Relaxed structures: CaTiB4C4

One point defect at a time was put into CaTiB4C4: B-on-C antisite; Ti vacancy. The perfect cell has 40 atoms. Its lattice was held, and the atoms relaxed.

A neutral B-on-C antisite in CaTiB4C4 (P4/m), 40-atom cell, relaxed in PBEsol (VASP):
40
Lattice="5.2826 -5.2826 0 5.2826 5.2826 0 -5.2826 0 6.4984" pbc="T T T"
Ca 7.925 -2.637 0.002
Ti 5.325 -0.057 0.113
Ti 0.011 0.011 0.126
C 3.527 -4.443 1.625
B 4.568 -3.374 1.625
B 5.916 -1.985 1.625
B 0.726 -1.888 1.625
C 4.402 -1.772 1.625
C 1.765 -0.819 1.625
B 6.999 -0.849 1.625
B 3.374 -0.693 1.625
B 1.926 0.701 1.625
C 3.553 0.844 1.625
B 7.196 0.752 1.625
C 0.806 1.69 1.625
C 6.136 1.798 1.625
B 4.601 1.92 1.625
C 4.487 3.551 1.625
B 3.411 4.587 1.625
Ti 5.325 -0.057 3.137
Ti 0.011 0.011 3.124
Ca 2.642 2.646 3.247
Ca 2.628 -2.634 3.261
C 4.442 -1.762 4.842
C -1.775 0.844 4.843
B -0.71 1.901 4.847
B 1.897 -4.575 4.858
C 0.831 -3.518 4.886
B 0.699 -1.901 4.882
C -0.841 -1.762 4.906
C 1.76 -0.835 4.879
B -1.902 -0.696 4.874
B 3.381 -0.696 4.874
B 1.897 0.708 4.89
C 3.508 0.844 4.904
C 0.831 1.765 4.862
B 4.573 1.901 4.9
B 0.699 3.382 4.866
C 1.76 4.447 4.869
Ca 2.628 2.649 6.486

A neutral Ti vacancy in CaTiB4C4 (P4/m), 40-atom cell, relaxed in PBEsol (VASP):
{"group": "I4/m", "cell": {"a": 7.471, "c": 12.997}, "sites": [["B", "16i", 0.1123, 0.2502, 0.3731], ["B", "16i", 0.1142, 0.2414, 0.1276], ["C", "16i", 0.0864, 0.7503, 0.1305], ["C", "16i", 0.0893, 0.757, 0.3751], ["Ca", "4c", 0, 0.5, 0], ["Ca", "4d", 0, 0.5, 0.25], ["Ti", "2b", 0, 0, 0.5], ["Ti", "4e", 0, 0, 0.2709]]}
